Relaxed structures: TiRu3Al5

Hydrostatic pressure was applied to TiRu3Al5. The atoms and the lattice relaxed at each pressure.

TiRu3Al5 (Imm2), at 2.5 GPa, relaxed in r2SCAN (VASP):
{"group": "Imm2", "cell": {"a": 4.168, "b": 12.159, "c": 5.833}, "sites": [["Al", "2b", 0, 0.5, 0.2499], ["Al", "4d", 0, 0.1652, 0.2561], ["Al", "4d", 0, 0.1659, 0.7422], ["Ru", "2a", 0, 0, 0], ["Ru", "4d", 0, 0.3322, 0.9976], ["Ti", "2b", 0, 0.5, 0.7585]]}

TiRu3Al5 (Imm2), at 2.5 GPa, relaxed in PBEsol (GPAW):
{"group": "Imm2", "cell": {"a": 4.155, "b": 12.164, "c": 5.816}, "sites": [["Al", "2b", 0, 0.5, 0.2515], ["Al", "4d", 0, 0.1657, 0.2545], ["Al", "4d", 0, 0.1662, 0.7431], ["Ru", "2a", 0, 0, 0.0014], ["Ru", "4d", 0, 0.3333, 0.9968], ["Ti", "2b", 0, 0.5, 0.7583]]}

TiRu3Al5 (Imm2), at 5 GPa, relaxed in r2SCAN (VASP):
{"group": "Imm2", "cell": {"a": 4.146, "b": 12.088, "c": 5.803}, "sites": [["Al", "2b", 0, 0.5, 0.2502], ["Al", "4d", 0, 0.1655, 0.2561], ["Al", "4d", 0, 0.1658, 0.742], ["Ru", "2a", 0, 0, 0], ["Ru", "4d", 0, 0.332, 0.9977], ["Ti", "2b", 0, 0.5, 0.7583]]}

TiRu3Al5 (Imm2), at 5 GPa, relaxed in PBEsol (GPAW):
{"group": "Imm2", "cell": {"a": 4.133, "b": 12.094, "c": 5.786}, "sites": [["Al", "2b", 0, 0.5, 0.2517], ["Al", "4d", 0, 0.166, 0.2545], ["Al", "4d", 0, 0.1661, 0.743], ["Ru", "2a", 0, 0, 0.0013], ["Ru", "4d", 0, 0.3332, 0.9969], ["Ti", "2b", 0, 0.5, 0.7581]]}

TiRu3Al5 (Imm2), at 7.5 GPa, relaxed in r2SCAN (VASP):
{"group": "Imm2", "cell": {"a": 4.126, "b": 12.022, "c": 5.774}, "sites": [["Al", "2b", 0, 0.5, 0.7496], ["Al", "4d", 0, 0.1657, 0.7439], ["Al", "4d", 0, 0.1657, 0.2581], ["Ru", "2a", 0, 0, 0], ["Ru", "4d", 0, 0.3319, 0.0023], ["Ti", "2b", 0, 0.5, 0.2418]]}

TiRu3Al5 (Imm2), at 7.5 GPa, relaxed in PBEsol (GPAW):
{"group": "Imm2", "cell": {"a": 4.113, "b": 12.027, "c": 5.756}, "sites": [["Al", "2b", 0, 0.5, 0.2519], ["Al", "4d", 0, 0.1661, 0.7429], ["Al", "4d", 0, 0.1662, 0.2545], ["Ru", "2a", 0, 0, 0.0013], ["Ru", "4d", 0, 0.3331, 0.997], ["Ti", "2b", 0, 0.5, 0.7579]]}

TiRu3Al5 (Imm2), at 10 GPa, relaxed in r2SCAN (VASP):
{"group": "Imm2", "cell": {"a": 4.106, "b": 11.966, "c": 5.745}, "sites": [["Al", "2b", 0, 0.5, 0.2507], ["Al", "4d", 0, 0.1659, 0.7419], ["Al", "4d", 0, 0.1659, 0.2559], ["Ru", "2a", 0, 0, 0.9998], ["Ru", "4d", 0, 0.3319, 0.9979], ["Ti", "2b", 0, 0.5, 0.7579]]}

TiRu3Al5 (Imm2), at 10 GPa, relaxed in PBEsol (GPAW):
{"group": "Imm2", "cell": {"a": 4.094, "b": 11.97, "c": 5.728}, "sites": [["Al", "2b", 0, 0.5, 0.7478], ["Al", "4d", 0, 0.1661, 0.2571], ["Al", "4d", 0, 0.1664, 0.7456], ["Ru", "2a", 0, 0, 0.9987], ["Ru", "4d", 0, 0.3331, 0.0029], ["Ti", "2b", 0, 0.5, 0.2422]]}
